Relaxed structures: Cu2GeS3

Films of Cu2GeS3 with (010) faces were cut to different thicknesses. Each has the bulk's composition, and bare surfaces. Indices refer to the conventional cell of the ordered crystal (Cc). The in-plane lattice was held at the bulk's, and all atoms relaxed.

Cu2GeS3 (Cc), relaxed in PBEsol (GPAW):
{"group": "Cc", "cell": {"a": 6.402, "b": 11.159, "c": 6.435, "beta": 109.2}, "sites": [["Cu", "4a", 0.3786, 0.2471, 0.6397], ["Cu", "4a", 0.385, 0.416, 0.1403], ["Ge", "4a", 0.3643, 0.0878, 0.1212], ["S", "4a", 0.0036, 0.2504, 0.5114], ["S", "4a", 0.0068, 0.4165, 0.0088], ["S", "4a", 0.4957, 0.4149, 0.5136]]}

The (010) surface of Cu2GeS3 (Cc), 5.6 Å film, relaxed in PBEsol (GPAW):
12
Lattice="6.4356 -0.0005 0 -2.1051 6.0461 0 0 0 16.7065" pbc="T T F"
S 6.396 0.042 6.224
S 2.179 2.982 6.355
Ge 0.318 2.042 7.064
Cu 2.474 5.078 7.086
S -1.12 3.219 8.289
Cu -1.175 5.583 8.26
S 3.151 0.196 8.418
Cu 3.096 2.56 8.446
Cu 0.309 2.056 9.62
Ge 2.483 5.065 9.643
S -2.091 6.005 10.351
S 2.126 3.066 10.483

The (010) surface of Cu2GeS3 (Cc), 11.1 Å film, relaxed in PBEsol (GPAW):
24
Lattice="6.4356 -0.0005 0 -2.1051 6.0461 0 0 0 22.2713" pbc="T T F"
S 2.21 3.064 6.24
S 0.105 0.031 6.33
Cu 2.583 5.093 7.036
Ge 0.428 2.077 7.059
Cu 3.113 2.346 8.199
S 5.325 3.063 8.304
Cu -1.047 5.346 8.268
S 3.21 0.063 8.38
Cu 0.045 2.378 10.146
S 6.398 0.071 10.165
S 2.226 3.045 10.202
Ge 2.092 5.271 10.191
S 3.18 0.072 12.106
Cu 3.262 2.378 12.126
S -0.992 3.045 12.069
Ge -1.126 5.271 12.08
S -0.007 0.064 13.891
S 2.107 3.063 13.968
Cu 2.171 5.346 14.003
Cu -0.105 2.346 14.073
Ge 3.645 2.076 15.212
Cu -0.635 5.093 15.235
S 3.322 0.031 15.942
S -1.008 3.064 16.032

The (010) surface of Cu2GeS3 (Cc), 16.7 Å film, relaxed in PBEsol (GPAW):
36
Lattice="6.4356 -0.0005 0 -2.1051 6.0461 0 0 0 27.836" pbc="T T F"
S 2.219 3.063 6.218
S 0.136 0.016 6.336
Cu 2.606 5.086 7.026
Ge 0.452 2.065 7.06
Cu 3.12 2.33 8.171
S 5.335 3.045 8.294
Cu -1.027 5.325 8.281
S 3.23 0.051 8.368
Cu 0.059 2.36 10.127
S -0.004 0.052 10.184
S 2.235 3.036 10.177
Ge 2.12 5.264 10.177
S 3.212 0.073 12.091
Cu 3.281 2.358 12.065
S -0.983 3.023 12.051
Ge -1.084 5.25 12.1
S 0.027 0.042 13.908
Cu 0.061 2.31 13.926
S 2.192 3.065 13.928
Cu 2.227 5.333 13.91
Ge 3.187 2.226 15.736
S -1.058 3.096 15.745
S 3.287 0 15.785
Cu -0.99 5.381 15.771
S 0.07 0.013 17.659
Ge -0.045 2.241 17.659
S 2.161 3.075 17.652
Cu 2.224 5.383 17.709
S 3.17 0.022 19.542
S -1.041 3.074 19.468
Cu 3.243 2.302 19.555
Cu -1.15 5.353 19.665
Cu 0.44 2.063 20.811
Ge 2.617 5.088 20.776
S 2.302 3.039 21.5
S 0.054 0.04 21.618
